CaSnZn2O4 (Imm2)

CaSnZn2O4 was modelled from MgSnZn2O4 (Imm2; itself made from SnO by substitution) by replacing Mg by Ca.

How was it computed?
Structure relaxed by rev-vdW-DF2 in the program VASP. Also run on that structure: the hybrid HSE06+D3(BJ) (VASP) and r2SCAN+D3(BJ) (VASP).

Computing times, on virtual CPUs of a shared Intel Xeon server
Method | k-points | One run
rev-vdW-DF2 (VASP) | 9×9×9 | 2.5 min on 6 CPUs
r2SCAN+D3(BJ) (VASP) | 9×9×9 | 6.9 min on 6 CPUs
HSE06+D3(BJ) (VASP) | 3×3×3 | 5.1 min on 8 CPUs
One run is the wall time to compute the 8-atom cell from scratch, at fixed geometry with those k-points, plus any analysis of its bands, orbitals and charges, which differs between methods. Semilocal runs correct the energies, forces and stresses of HSE06+D3(BJ) (VASP) for a coarse k-mesh, and a single run's time leaves them out.

A machine-learned potential finds that this structure, once disturbed, distorts and gains at least 184 meV per atom. The HSE06+D3(BJ) k-mesh is coarse, which can put its gap about 0.1 eV off.

Where are the atoms?
The crystal is orthorhombic (Imm2). Its primitive cell in POSCAR format:
CaSnZn2O4
1.0
-2.8451 2.8496 3.9502
2.8451 -2.8496 3.9502
2.8451 2.8496 -3.9502
O Ca Zn Sn
4 1 2 1
Direct
0.0086 0.4959 0.9935
0.5024 0.4959 0.4873
0.5024 0.0151 0.0065
0.0086 0.0151 0.5127
0.6304 0.6304 0
0.2017 0.2017 0
0.2699 0.7699 0.5
0.8761 0.3761 0.5

Ca has 4 O at 2.29 Å; Zn has 4 O at 2.01 to 2.04 Å; Sn has 4 O at 2.20 Å.

What does the calculation predict?
Property | Method and value
Band gap (eV) | rev-vdW-DF2 gives 1.24, HSE06+D3(BJ) gives 2.04, r2SCAN+D3(BJ) gives 1.48
Formation energy (eV/atom) | rev-vdW-DF2 gives −1.663
Volume per atom (Å³) | rev-vdW-DF2 gives 16.01

In rev-vdW-DF2 the gap is nearly direct; the valence edge is mainly O p and Sn s.